Relaxed structures: GaSe

One point defect at a time was put into a sheet of GaSe: Se vacancy; Ga vacancy. The perfect cell has 36 atoms. Its lattice was held, and the atoms relaxed.

A neutral Se vacancy in a sheet of GaSe, 36-atom cell, relaxed in r2SCAN (VASP):
35
Lattice="11.302 0 0 -5.651 9.7878 0 0 0 17.8111" pbc="T T F"
Se 0 2.175 6.345
Se 5.651 5.438 6.519
Se 3.77 2.18 6.562
Se 7.532 2.18 6.562
Se -1.889 5.437 6.562
Se 1.889 5.437 6.562
Se -3.77 8.696 6.562
Se 0 8.7 6.562
Se 3.77 8.696 6.562
Ga 1.818 1.125 7.634
Ga 9.484 1.125 7.634
Ga 0 4.275 7.634
Ga 5.651 1.087 7.717
Ga 3.786 4.361 7.714
Ga 7.516 4.361 7.714
Ga -1.883 7.613 7.717
Ga 1.883 7.613 7.717
Ga 5.651 7.591 7.714
Ga 1.625 1.237 10.094
Ga 9.677 1.237 10.094
Ga 0 4.051 10.094
Ga 3.773 4.354 10.149
Ga 7.528 4.354 10.149
Ga 5.651 7.606 10.149
Ga 5.651 1.083 10.154
Ga -1.88 7.615 10.154
Ga 1.88 7.615 10.154
Se 3.67 2.163 11.244
Se 7.632 2.163 11.244
Se -1.825 5.36 11.244
Se 1.825 5.36 11.244
Se -3.806 8.79 11.244
Se 3.806 8.79 11.244
Se 5.651 5.438 11.327
Se 0 8.7 11.315

A neutral Ga vacancy in a sheet of GaSe, 36-atom cell, spin-polarized, relaxed in r2SCAN (VASP):
35
Lattice="11.302 0 0 -5.651 9.7878 0 0 0 17.8111" pbc="T T F"
Se 7.535 2.185 6.482
Se -1.892 5.433 6.482
Se 1.884 5.438 6.498
Se 5.66 5.433 6.482
Se 0.001 8.7 6.498
Se 3.767 8.7 6.498
Se 0.187 2.067 6.92
Se 3.581 2.067 6.92
Se -3.767 8.916 6.92
Ga 7.535 4.35 7.641
Ga 1.884 7.613 7.643
Ga 5.673 1.083 7.656
Ga 9.396 1.083 7.656
Ga -0.007 4.371 7.656
Ga 3.775 4.371 7.656
Ga -1.869 7.596 7.656
Ga 5.636 7.596 7.656
Ga 1.884 1.088 8.865
Ga 5.672 1.084 10.087
Ga 9.397 1.084 10.087
Ga -0.007 4.37 10.087
Ga 3.775 4.37 10.087
Ga 7.535 4.35 10.099
Ga -1.87 7.596 10.087
Ga 1.884 7.613 10.097
Ga 5.637 7.596 10.087
Se 0.188 2.066 10.82
Se 3.579 2.066 10.82
Se -3.767 8.917 10.82
Se 1.884 5.439 11.243
Se 0.001 8.7 11.243
Se 3.767 8.7 11.243
Se 7.535 2.186 11.259
Se -1.893 5.432 11.259
Se 5.66 5.432 11.259
